Relaxed structures: Pd5Au2Te

Films of Pd5Au2Te with (100) faces were cut to different thicknesses. Each has the bulk's composition, and bare surfaces. Indices refer to the conventional cell of the ordered crystal (I4/mmm). The in-plane lattice was held at the bulk's, and all atoms relaxed.

Pd5Au2Te (I4/mmm), relaxed in PBEsol:
{"group": "I4/mmm", "cell": {"a": 4.072, "c": 15.349}, "sites": [["Au", "4e", 0, 0, 0.2495], ["Pd", "2a", 0, 0, 0], ["Pd", "8g", 0, 0.5, 0.1238], ["Te", "2b", 0, 0, 0.5]]}

The (100) surface of Pd5Au2Te (I4/mmm), 4.1 Å film, relaxed in r2SCAN:
16
Lattice="15.3757 0 0 0 4.1265 0 0 0 15.036" pbc="T T F"
Pd 1.963 0 6.493
Pd 5.73 0 6.543
Pd 9.646 0 6.543
Pd 13.413 0 6.493
Au 3.875 2.063 6.48
Au 11.501 2.063 6.48
Pd 7.688 2.063 6.563
Te 0 2.063 6.757
Te 7.688 0 8.279
Pd 0 0 8.473
Pd 1.958 2.063 8.493
Pd 5.725 2.063 8.543
Pd 9.651 2.063 8.543
Pd 13.418 2.063 8.493
Au 3.813 0 8.556
Au 11.563 0 8.556

The (100) surface of Pd5Au2Te (I4/mmm), 4.1 Å film, relaxed in PBEsol:
16
Lattice="15.3492 0 0 0 4.072 0 0 0 15.036" pbc="T T F"
Pd 1.949 0 6.515
Pd 13.4 0 6.515
Au 3.864 2.036 6.491
Au 11.485 2.036 6.491
Pd 5.724 0 6.561
Pd 9.625 0 6.561
Pd 7.675 2.036 6.567
Te 0 2.036 6.742
Te 7.675 0 8.294
Pd 0 0 8.469
Au 3.811 0 8.545
Au 11.538 0 8.545
Pd 1.95 2.036 8.475
Pd 5.725 2.036 8.521
Pd 9.624 2.036 8.521
Pd 13.399 2.036 8.475

The (100) surface of Pd5Au2Te (I4/mmm), 6.1 Å film, relaxed in r2SCAN:
24
Lattice="15.3757 0 0 0 4.1265 0 0 0 17.0721" pbc="T T F"
Pd 1.846 0 6.408
Pd 13.53 0 6.408
Au 3.763 2.063 6.413
Au 11.613 2.063 6.413
Te 0 2.063 6.521
Pd 5.712 0 6.666
Pd 9.663 0 6.666
Pd 7.688 2.063 6.837
Pd 0 0 8.536
Au 3.653 0 8.536
Te 7.688 0 8.536
Au 11.722 0 8.536
Pd 1.829 2.063 8.536
Pd 5.493 2.063 8.536
Pd 9.882 2.063 8.536
Pd 13.547 2.063 8.536
Pd 7.688 2.063 10.235
Pd 5.712 0 10.406
Pd 9.663 0 10.406
Te 0 2.063 10.551
Pd 1.846 0 10.664
Pd 13.53 0 10.664
Au 3.763 2.063 10.66
Au 11.613 2.063 10.66

The (100) surface of Pd5Au2Te (I4/mmm), 6.1 Å film, relaxed in PBEsol:
24
Lattice="15.3492 0 0 0 4.072 0 0 0 17.0721" pbc="T T F"
Pd 1.843 0 6.453
Pd 13.506 0 6.453
Te 0 2.036 6.532
Au 3.762 2.036 6.459
Au 11.587 2.036 6.459
Pd 5.711 0 6.672
Pd 9.638 0 6.672
Pd 7.675 2.036 6.802
Pd 0 0 8.536
Au 3.675 0 8.536
Te 7.675 0 8.536
Au 11.674 0 8.536
Pd 1.828 2.036 8.536
Pd 5.533 2.036 8.536
Pd 9.816 2.036 8.536
Pd 13.521 2.036 8.536
Pd 7.675 2.036 10.27
Pd 5.711 0 10.4
Pd 9.638 0 10.4
Te 0 2.036 10.54
Pd 1.843 0 10.619
Pd 13.506 0 10.619
Au 3.762 2.036 10.613
Au 11.587 2.036 10.613

The (100) surface of Pd5Au2Te (I4/mmm), 8.1 Å film, relaxed in r2SCAN:
32
Lattice="15.3757 0 0 0 4.1265 0 0 0 19.1081" pbc="T T F"
Au 3.679 2.063 6.443
Au 11.697 2.063 6.443
Pd 5.636 0 6.489
Pd 9.74 0 6.489
Pd 7.688 2.063 6.514
Pd 1.715 0 6.582
Pd 13.66 0 6.582
Te 0 2.063 6.652
Te 7.688 0 8.197
Pd 5.607 2.063 8.403
Pd 9.768 2.063 8.403
Au 3.755 0 8.519
Au 11.621 0 8.519
Pd 1.839 2.063 8.619
Pd 13.537 2.063 8.619
Pd 0 0 8.956
Pd 7.688 2.063 10.152
Pd 5.849 0 10.49
Pd 9.527 0 10.49
Au 3.933 2.063 10.589
Au 11.443 2.063 10.589
Pd 2.081 0 10.705
Pd 13.295 0 10.705
Te 0 2.063 10.911
Te 7.688 0 12.456
Pd 5.972 2.063 12.526
Pd 9.403 2.063 12.526
Pd 0 0 12.594
Pd 2.052 2.063 12.619
Pd 13.324 2.063 12.619
Au 4.009 0 12.665
Au 11.367 0 12.665

The (100) surface of Pd5Au2Te (I4/mmm), 8.1 Å film, relaxed in PBEsol:
32
Lattice="15.3492 0 0 0 4.072 0 0 0 19.1081" pbc="T T F"
Pd 5.634 0 6.531
Pd 9.715 0 6.531
Au 3.691 2.036 6.494
Pd 7.675 2.036 6.549
Au 11.658 2.036 6.494
Pd 1.73 0 6.616
Pd 13.619 0 6.616
Te 0 2.036 6.677
Te 7.675 0 8.247
Pd 5.631 2.036 8.439
Pd 9.719 2.036 8.439
Au 3.762 0 8.531
Au 11.587 0 8.531
Pd 1.848 2.036 8.629
Pd 13.502 2.036 8.629
Pd 0 0 8.886
Pd 7.675 2.036 10.222
Pd 5.827 0 10.48
Pd 9.522 0 10.48
Au 3.913 2.036 10.577
Au 11.436 2.036 10.577
Pd 2.044 0 10.67
Pd 13.305 0 10.67
Te 0 2.036 10.861
Te 7.675 0 12.431
Pd 5.945 2.036 12.492
Pd 9.404 2.036 12.492
Pd 0 0 12.559
Au 3.984 0 12.614
Au 11.365 0 12.614
Pd 2.04 2.036 12.577
Pd 13.309 2.036 12.577

The (100) surface of Pd5Au2Te (I4/mmm), 10.2 Å film, relaxed in r2SCAN:
40
Lattice="15.3757 0 0 0 4.1265 0 0 0 21.1442" pbc="T T F"
Pd 1.977 0 6.435
Pd 13.399 0 6.435
Te 0 2.063 6.465
Au 3.864 2.063 6.499
Pd 7.688 2.063 6.505
Au 11.511 2.063 6.499
Pd 5.714 0 6.584
Pd 9.662 0 6.584
Te 7.688 0 8.336
Pd 0 0 8.353
Pd 1.872 2.063 8.511
Pd 13.504 2.063 8.511
Au 3.79 0 8.573
Au 11.586 0 8.573
Pd 5.775 2.063 8.564
Pd 9.6 2.063 8.564
Pd 1.786 0 10.572
Pd 5.821 0 10.572
Pd 9.555 0 10.572
Pd 13.589 0 10.572
Te 0 2.063 10.572
Au 3.819 2.063 10.572
Pd 7.688 2.063 10.572
Au 11.557 2.063 10.572
Au 3.79 0 12.571
Au 11.586 0 12.571
Pd 1.872 2.063 12.633
Pd 5.775 2.063 12.581
Pd 9.6 2.063 12.581
Pd 13.504 2.063 12.633
Pd 0 0 12.791
Te 7.688 0 12.808
Pd 5.714 0 14.56
Pd 9.662 0 14.56
Au 3.864 2.063 14.645
Pd 7.688 2.063 14.639
Au 11.511 2.063 14.645
Pd 1.977 0 14.71
Pd 13.399 0 14.71
Te 0 2.063 14.68

The (100) surface of Pd5Au2Te (I4/mmm), 10.2 Å film, relaxed in PBEsol:
40
Lattice="15.3492 0 0 0 4.072 0 0 0 21.1442" pbc="T T F"
Pd 1.94 0 6.504
Pd 13.409 0 6.504
Te 0 2.036 6.508
Au 3.849 2.036 6.54
Au 11.501 2.036 6.54
Pd 5.712 0 6.628
Pd 9.637 0 6.628
Pd 7.675 2.036 6.574
Pd 0 0 8.434
Te 7.675 0 8.392
Pd 1.873 2.036 8.527
Pd 13.476 2.036 8.527
Au 3.792 0 8.583
Au 11.557 0 8.583
Pd 5.753 2.036 8.588
Pd 9.597 2.036 8.588
Pd 1.818 0 10.572
Pd 5.806 0 10.572
Pd 9.543 0 10.572
Pd 13.531 0 10.572
Te 0 2.036 10.572
Au 3.809 2.036 10.572
Pd 7.675 2.036 10.572
Au 11.54 2.036 10.572
Au 3.792 0 12.562
Au 11.557 0 12.562
Pd 1.873 2.036 12.617
Pd 5.753 2.036 12.557
Pd 9.597 2.036 12.557
Pd 13.476 2.036 12.617
Pd 0 0 12.71
Te 7.675 0 12.752
Pd 5.712 0 14.517
Pd 9.637 0 14.517
Pd 1.94 0 14.64
Pd 13.409 0 14.64
Te 0 2.036 14.637
Au 3.849 2.036 14.604
Pd 7.675 2.036 14.571
Au 11.501 2.036 14.604
